Relaxed structures: LiC

Biaxial strain was applied to LiC in the (100) plane. Positive strain is tensile. The atoms and the rest of the lattice relaxed, so that the only stress is the imposed one.

LiC (Immm), relaxed in LDA (GPAW):
{"group": "Immm", "cell": {"a": 3.528, "b": 4.768, "c": 5.236}, "sites": [["C", "4g", 0, 0.1311, 0], ["Li", "4j", 0, 0.5, 0.2385]]}

LiC (Immm), -0.75% biaxial strain in the (100) plane, relaxed in PBE (VASP):
{"group": "Immm", "cell": {"a": 3.635, "b": 4.793, "c": 5.326}, "sites": [["C", "4g", 0, 0.1313, 0], ["Li", "4j", 0, 0.5, 0.2389]]}

LiC (Immm), -0.75% biaxial strain in the (100) plane, relaxed in LDA (GPAW):
{"group": "Immm", "cell": {"a": 3.538, "b": 4.732, "c": 5.197}, "sites": [["C", "4g", 0, 0.132, 0], ["Li", "4j", 0, 0.5, 0.2395]]}

LiC (Immm), -0.75% biaxial strain in the (100) plane, relaxed in PBEsol (CP2K):
{"group": "Immm", "cell": {"a": 3.58, "b": 4.768, "c": 5.268}, "sites": [["C", "4g", 0, 0.1321, 0], ["Li", "4j", 0, 0.5, 0.2387]]}

LiC (Immm), -1.5% biaxial strain in the (100) plane, relaxed in PBE (VASP):
{"group": "Immm", "cell": {"a": 3.644, "b": 4.757, "c": 5.286}, "sites": [["C", "4g", 0, 0.1322, 0], ["Li", "4j", 0, 0.5, 0.2398]]}

LiC (Immm), -1.5% biaxial strain in the (100) plane, relaxed in LDA (GPAW):
{"group": "Immm", "cell": {"a": 3.548, "b": 4.696, "c": 5.158}, "sites": [["C", "4g", 0, 0.1329, 0], ["Li", "4j", 0, 0.5, 0.2405]]}

LiC (Immm), -1.5% biaxial strain in the (100) plane, relaxed in PBEsol (CP2K):
{"group": "Immm", "cell": {"a": 3.589, "b": 4.732, "c": 5.228}, "sites": [["C", "4g", 0, 0.133, 0], ["Li", "4j", 0, 0.5, 0.2396]]}

LiC (Immm), -2.25% biaxial strain in the (100) plane, relaxed in PBE (VASP):
{"group": "Immm", "cell": {"a": 3.654, "b": 4.72, "c": 5.246}, "sites": [["C", "4g", 0, 0.1331, 0], ["Li", "4j", 0, 0.5, 0.2408]]}

LiC (Immm), -2.25% biaxial strain in the (100) plane, relaxed in LDA (GPAW):
{"group": "Immm", "cell": {"a": 3.559, "b": 4.661, "c": 5.118}, "sites": [["C", "4g", 0, 0.1338, 0], ["Li", "4j", 0, 0.5, 0.2416]]}

LiC (Immm), -2.25% biaxial strain in the (100) plane, relaxed in PBEsol (CP2K):
{"group": "Immm", "cell": {"a": 3.599, "b": 4.696, "c": 5.189}, "sites": [["C", "4g", 0, 0.1339, 0], ["Li", "4j", 0, 0.5, 0.2407]]}

LiC (Immm), -2.25% biaxial strain in the (100) plane, other dimensions held, relaxed in PBE (VASP):
{"group": "Immm", "cell": {"a": 3.626, "b": 4.72, "c": 5.246}, "sites": [["C", "4g", 0, 0.1331, 0], ["Li", "4j", 0, 0.5, 0.2405]]}

LiC (Immm), -2.25% biaxial strain in the (100) plane, other dimensions held, relaxed in LDA (GPAW):
{"group": "Immm", "cell": {"a": 3.528, "b": 4.661, "c": 5.118}, "sites": [["C", "4g", 0, 0.1338, 0], ["Li", "4j", 0, 0.5, 0.2411]]}

LiC (Immm), -2.25% biaxial strain in the (100) plane, other dimensions held, relaxed in PBEsol (CP2K):
{"group": "Immm", "cell": {"a": 3.571, "b": 4.696, "c": 5.189}, "sites": [["C", "4g", 0, 0.1339, 0], ["Li", "4j", 0, 0.5, 0.2403]]}
